Relaxed structures: Bi4Ta2O11

In Bi4Ta2O11, every Bi atom was replaced by Y, In or Sb. Each began in the structure of Bi4Ta2O11, and the atoms and the lattice relaxed within its symmetry.

Bi4Ta2O11 (P-1), relaxed in r2SCAN (VASP):
{"group": "P-1", "cell": {"a": 6.614, "b": 7.678, "c": 9.933, "alpha": 78.95, "beta": 89.7, "gamma": 89.9}, "sites": [["Bi", "2i", 0.0682, 0.048, 0.3177], ["Bi", "2i", 0.1122, 0.5457, 0.3321], ["Bi", "2i", 0.2508, 0.8725, 0.0211], ["Bi", "2i", 0.2615, 0.3736, 0.02], ["O", "2i", 0.0417, 0.0901, 0.1048], ["O", "2i", 0.0929, 0.6104, 0.1175], ["O", "2i", 0.1297, 0.2574, 0.6511], ["O", "2i", 0.1299, 0.6577, 0.6701], ["O", "2i", 0.2837, 0.2697, 0.2618], ["O", "2i", 0.2868, 0.8531, 0.2631], ["O", "2i", 0.3401, 0.9465, 0.7122], ["O", "2i", 0.3875, 0.1711, 0.8959], ["O", "2i", 0.4101, 0.6361, 0.9018], ["O", "2i", 0.48, 0.4529, 0.6873], ["O", "2i", 0.4959, 0.7813, 0.5002], ["Ta", "2i", 0.4097, 0.2023, 0.6905], ["Ta", "2i", 0.4139, 0.7029, 0.6873]]}

In4Ta2O11 (P-1), relaxed in PBEsol (VASP):
{"group": "P-1", "cell": {"a": 6.153, "b": 7.408, "c": 9.444, "alpha": 83.26, "beta": 87.55, "gamma": 85.12}, "sites": [["In", "2i", 0.0618, 0.924, 0.6964], ["In", "2i", 0.113, 0.4197, 0.6607], ["In", "2i", 0.2381, 0.6153, 0.9843], ["In", "2i", 0.2503, 0.1138, 0.9726], ["O", "2i", 0.0532, 0.8689, 0.9182], ["O", "2i", 0.089, 0.3938, 0.8889], ["O", "2i", 0.0893, 0.8052, 0.3491], ["O", "2i", 0.1734, 0.4118, 0.4301], ["O", "2i", 0.2365, 0.6763, 0.7039], ["O", "2i", 0.2814, 0.108, 0.2914], ["O", "2i", 0.3081, 0.0843, 0.743], ["O", "2i", 0.3978, 0.8482, 0.0885], ["O", "2i", 0.4155, 0.3852, 0.1158], ["O", "2i", 0.4606, 0.8316, 0.5089], ["O", "2i", 0.4948, 0.4134, 0.6742], ["Ta", "2i", 0.4016, 0.8393, 0.3126], ["Ta", "2i", 0.4316, 0.3277, 0.3267]]}

Sb4Ta2O11 (P-1), relaxed in PBEsol (VASP):
{"group": "P-1", "cell": {"a": 6.55, "b": 7.528, "c": 10.017, "alpha": 79.66, "beta": 87.22, "gamma": 89.68}, "sites": [["O", "2i", 0.0272, 0.0703, 0.1057], ["O", "2i", 0.0929, 0.6387, 0.1216], ["O", "2i", 0.1391, 0.6475, 0.7069], ["O", "2i", 0.1446, 0.2588, 0.6607], ["O", "2i", 0.2743, 0.2522, 0.2698], ["O", "2i", 0.2782, 0.8754, 0.2556], ["O", "2i", 0.345, 0.9464, 0.7231], ["O", "2i", 0.4031, 0.2154, 0.8907], ["O", "2i", 0.436, 0.613, 0.9001], ["O", "2i", 0.4751, 0.7975, 0.4962], ["O", "2i", 0.4968, 0.4615, 0.6656], ["Sb", "2i", 0.0469, 0.0586, 0.3069], ["Sb", "2i", 0.0613, 0.5458, 0.3228], ["Sb", "2i", 0.2335, 0.8798, 0.0406], ["Sb", "2i", 0.2828, 0.3855, 0.0093], ["Ta", "2i", 0.4303, 0.2021, 0.6919], ["Ta", "2i", 0.4401, 0.7067, 0.6851]]}

In4Ta2O11 (P-1), held on the lattice of Bi4Ta2O11, relaxed in r2SCAN (VASP):
{"group": "P-1", "cell": {"a": 6.615, "b": 7.678, "c": 9.936, "alpha": 78.94, "beta": 89.69, "gamma": 89.9}, "sites": [["In", "2i", 0.0394, 0.0052, 0.2732], ["In", "2i", 0.0745, 0.5136, 0.305], ["In", "2i", 0.1868, 0.3232, 0.0339], ["In", "2i", 0.3157, 0.7807, 0.0207], ["O", "2i", 0.0469, 0.8661, 0.9173], ["O", "2i", 0.1052, 0.5676, 0.0927], ["O", "2i", 0.1104, 0.2425, 0.6701], ["O", "2i", 0.1979, 0.239, 0.2965], ["O", "2i", 0.2127, 0.6031, 0.674], ["O", "2i", 0.3061, 0.8815, 0.2139], ["O", "2i", 0.3617, 0.9453, 0.7038], ["O", "2i", 0.3712, 0.2137, 0.8959], ["O", "2i", 0.4007, 0.5415, 0.3219], ["O", "2i", 0.4918, 0.2231, 0.5114], ["O", "2i", 0.4971, 0.6612, 0.8864], ["Ta", "2i", 0.4239, 0.1842, 0.6995], ["Ta", "2i", 0.4718, 0.6877, 0.6848]]}

In4Ta2O11 (P-1), held on the lattice of Bi4Ta2O11, relaxed in PBEsol (VASP):
{"group": "P-1", "cell": {"a": 6.572, "b": 7.658, "c": 9.887, "alpha": 78.88, "beta": 89.86, "gamma": 89.94}, "sites": [["In", "2i", 0.04, 0.0063, 0.2745], ["In", "2i", 0.0811, 0.5168, 0.3056], ["In", "2i", 0.1888, 0.3245, 0.0356], ["In", "2i", 0.3151, 0.7847, 0.0198], ["O", "2i", 0.0441, 0.8685, 0.9178], ["O", "2i", 0.1039, 0.5701, 0.0921], ["O", "2i", 0.1096, 0.2428, 0.6689], ["O", "2i", 0.2031, 0.2416, 0.2938], ["O", "2i", 0.2057, 0.6045, 0.6699], ["O", "2i", 0.3061, 0.8812, 0.2154], ["O", "2i", 0.3604, 0.9447, 0.7036], ["O", "2i", 0.3706, 0.2087, 0.8984], ["O", "2i", 0.4088, 0.5445, 0.3216], ["O", "2i", 0.49, 0.2216, 0.5106], ["O", "2i", 0.492, 0.6574, 0.8877], ["Ta", "2i", 0.4221, 0.1869, 0.6994], ["Ta", "2i", 0.4656, 0.6896, 0.6852]]}
